Monoclinic ScAu6Zn from first principles

This crystal was modelled from TiPd6Zn (P4/mmm) by replacing Pd by Au, then replacing Ti by Sc, then rearranging the Sc and Zn atoms into a pattern of space group C2/m.

How was it computed?
The geometry is from PBEsol (our DFT code, 420 eV cutoff) under symmetry constraints. Single-point runs followed with the hybrid HSE06 (our DFT code).

Computing times, on virtual CPUs of a shared AMD EPYC server
Method | k-points | One run
PBEsol (our DFT code) | 5×5×4 | 2.2 min on 2 CPUs
r2SCAN (GPAW) | 5×5×4 | not given
HSE06 (our DFT code) | 5×5×4 | 2.2 min on 16 CPUs
HSE12s (our DFT code) | 5×5×4 | 2 min on 16 CPUs
One run is the wall time to compute the 24-atom cell from scratch, at fixed geometry with those k-points, plus any analysis of its bands, orbitals and charges, which differs between methods.

HSE06 tends to make a metal's bands too wide and its moments too large, so a GGA is often nearer to measurement. The density of states is a broadened average over interpolated bands, and can be 20% or more from the value at the Fermi level itself. The k-mesh alone can make changes of about 3% in the density of states, so its trend here is hardly resolved.

Where are the atoms?
{"space_group": "C2/m (No. 12)", "abc_angstrom": [11.572, 8.136, 9.123], "angles": [90, 108.64, 90], "sites": [["Sc", "4i", 0.1589, 0, 0.1691], ["Zn", "2d", 0, 0.5, 0.5], ["Sc", "2c", 0, 0, 0.5], ["Zn", "4i", 0.6676, 0, 0.1639], ["Au", "8j", 0.0806, 0.255, 0.3317], ["Au", "4e", 0.25, 0.25, 0], ["Au", "4i", 0.0895, 0, 0.8334], ["Au", "4i", 0.412, 0, 0.1661], ["Au", "4i", 0.2495, 0, 0.5028], ["Au", "8j", 0.3322, 0.2471, 0.3358], ["Au", "4g", 0, 0.2555, 0]]}

What does the calculation predict?
Property | Method and value
Formation energy (eV/atom) | PBEsol gives −0.326
Volume per atom (Å³) | PBEsol gives 16.96
Density of states within 0.4 eV of E_F (states/eV per atom) | PBEsol gives 0.47, HSE06 gives 0.34

It has no band gap in PBEsol. It has none in HSE06 or HSE12s either.

What is known of its stability?
At 0 K, the machine-learned potential MACE-MPA-0 finds no imaginary vibration at the zone centre. In PBEsol another ordering, of space group C2/m, lies 3 meV/atom lower.